Crystal record: Zr2Ti4NbN7 (R-3m)

The starting structure is that of TiN (Fm-3m), with 2/7 of the Ti replaced by Zr and 1/7 of the Ti replaced by Nb in one ordered arrangement.

How was it computed?
We optimised the atoms and lattice with plane-wave PBE in VASP, keeping the symmetry. For comparison we relaxed it with the machine-learned potential PET-OMAD-S.

Computing times, on virtual CPUs of a shared server
Method | k-points | One run
PBE (VASP) | 11×11×11 | 3.4 min on 16 CPUs
r2SCAN+rVV10 (VASP) | 11×11×11 | 9.3 min on 16 CPUs
PET-OMAD-S | n/a | under 1 s on 1 CPU
One run is the wall time to compute the 14-atom cell from scratch, at fixed geometry with those k-points, plus any analysis of its bands, orbitals and charges, which differs between methods.

The density of states is a broadened average over interpolated bands, and can be 20% or more from the value at the Fermi level itself. The k-mesh alone can make changes of about 3% in the density of states, so its trend here is hardly resolved.

Where are the atoms?
The crystal is trigonal (R-3m). Its primitive cell in POSCAR format:
Zr2Ti4NbN7
1.0
-1.548 2.6812 0
-1.548 -2.6812 0
1.548 -0.8937 17.7006
N Ti Zr Nb
7 4 2 1
Direct
0.1523 0.5762 0.7285
0.5762 0.2881 0.8643
0 0 0
0.4238 0.7119 0.1357
0.8477 0.4238 0.2715
0.2842 0.1421 0.4263
0.7158 0.8579 0.5737
0.8642 0.9321 0.7963
0.2878 0.6439 0.9318
0.7122 0.3561 0.0682
0.1358 0.0679 0.2037
0.4337 0.2169 0.6506
0.5663 0.7831 0.3494
0 0.5 0.5

What is known of its stability?
At 0 K, PET-OMAD-S finds it unstable, with imaginary vibration in a supercell of 56 atoms (down to 193i cm⁻¹).

What does the calculation predict?
Formation energy (eV/atom): PBE gives −1.607, PET-OMAD-S gives −1.826
Volume per atom (Å³): PBE gives 10.50, PET-OMAD-S gives 10.16
Bulk modulus (GPa): PET-OMAD-S gives 258
Density of states within 0.4 eV of E_F (states/eV per atom): PBE gives 0.41

It has no band gap in PBE.